Triclinic InGa4As2P3 from first principles

InGa4As2P3 was built from InGa4As5 (I-4; itself made from GaAs by substitution) by replacing 60% of the As by P in an ordered pattern.

How was it computed?
Structure relaxed by PBEsol in the program VASP. Also run on that structure: G0W0@PBE (VASP). Relaxed separately: the machine-learned potential PET-OMat-S+D3(BJ).

Computing times, on virtual CPUs of a shared server
Method | k-points | One run
PBEsol (VASP) | 5×5×5 | not given
r2SCAN (GPAW) | 5×5×5 | 4.8 min on 6 CPUs
HSE06+D3(BJ) (VASP) | 3×3×3 | not given
G0W0@PBE (VASP) | 2×2×2 | not given
PET-OMat-S+D3(BJ) | n/a | under 1 s on 1 CPU
One run is the wall time to compute the 10-atom cell from scratch, at fixed geometry with those k-points, plus any analysis of its bands, orbitals and charges, which differs between methods.

The G0W0@PBE gap is rough, as its k-mesh is coarse. The formation energy's elemental references include orthorhombic P.

What does the calculation predict?
Method | Band gap (eV) | Formation energy (eV/atom) | Volume per atom (Å³) | Bulk modulus (GPa)
PBEsol | 0.97 | −0.326 | 22.06 | n/a
G0W0@PBE | 1.77 | n/a | n/a | n/a
PET-OMat-S+D3(BJ) | n/a | −0.314 | 22.23 | 71

In PBEsol the gap is direct; the valence edge is mainly P p and As p; the conduction edge is mainly Ga s and P s.

What is known of its stability?
At 0 K, PET-OMat-S+D3(BJ) finds no imaginary vibration in a supercell of 80 atoms. Its PBEsol energy of mixing from InGa4As5 and InGa4P5 in the I-4 structure is +3 meV/atom.

Where are the atoms?
The crystal is triclinic (P1). Its primitive cell in POSCAR format:
InGa4As2P3
1.0
-4.4238 4.4318 2.8026
4.4296 -4.432 2.8121
4.4293 4.4375 -2.803
Ga As P In
4 2 3 1
Direct
0.907 0.7096 0.599
0.6788 0.0822 0.795
0.2964 0.9017 0.1989
0.1087 0.303 0.4085
0.75 0.2518 0.5014
0.1269 0.44 0.1014
0.5589 0.6591 0.6853
0.3368 0.0261 0.8962
0.976 0.8725 0.3155
0.5104 0.5041 0.9987